AgCu2Sn (P4mm)

This crystal was modelled from AgIn2Sn (Pmm2; itself made from In by substitution) by replacing In by Cu.

r2SCAN: meta-GGA DFT (our DFT code), gave the structure
HSE06: hybrid DFT (our DFT code), relaxed for itself
PBEsol: plane-wave DFT (our DFT code), relaxed for itself
PET-OMat-S: machine-learned potential, relaxed for itself

Computing times, on virtual CPUs of a shared AMD EPYC server
Method | k-points | One run
r2SCAN (our DFT code) | 12×12×5 | 43 s on 1 CPU
r2SCAN (VASP) | 12×12×5 | not given
PBEsol (our DFT code) | 12×12×5 | 26 s on 1 CPU
SCAN (VASP) | 12×12×5 | not given
r2SCAN-L (VASP) | 12×12×5 | not given
HSE06 (our DFT code) | 10×10×4 | 88 s on 2 CPUs
PET-OMat-S | n/a | under 1 s on 1 CPU
One run is the wall time to compute the 4-atom cell from scratch, at fixed geometry with those k-points, plus any analysis of its bands, orbitals and charges, which differs between methods.

The cell's proportions changed by 31% as it relaxed. A machine-learned potential finds that this structure, once disturbed, distorts and gains at least 17 meV per atom. HSE06 tends to make a metal's bands too wide and its moments too large, so a GGA is often nearer to measurement. The density of states is a broadened average over interpolated bands, and can be 20% or more from the value at the Fermi level itself.

data_AgCu2Sn
_symmetry_space_group_name_H-M 'P4mm'
_symmetry_Int_Tables_number 99
_cell_length_a 3.132
_cell_length_b 3.132
_cell_length_c 6.631
_cell_angle_alpha 90
_cell_angle_beta 90
_cell_angle_gamma 90
loop_
_atom_site_label
_atom_site_fract_x
_atom_site_fract_y
_atom_site_fract_z
Ag1 0 0 0.5465
Cu1 0 0 0.9551
Cu2 0.5 0.5 0.7822
Sn1 0.5 0.5 0.2162

At 0 K, PBEsol finds no imaginary vibration at the zone centre, though PET-OMat-S finds it unstable, with imaginary vibration in a supercell of 16 atoms (down to 50i cm⁻¹). In r2SCAN it is unstable against its elements.

Property | r2SCAN | HSE06 | PBEsol | PET-OMat-S
Formation energy (eV/atom) | 0.147 | 0.063 | 0.085 | 0.082
Volume per atom (Å³) | 16.26 | 16.55 | 15.81 | 16.68
Bulk modulus (GPa) | n/a | 85 | 102 | 83
Density of states at E_F (states/eV per atom) | 0.26 | 0.20 | 0.28 | n/a
Shear modulus (GPa) | n/a | 23 | n/a | 16
Debye temperature from elasticity (K) | n/a | 214 | n/a | 181

It has no band gap in r2SCAN. It has none in HSE06 either.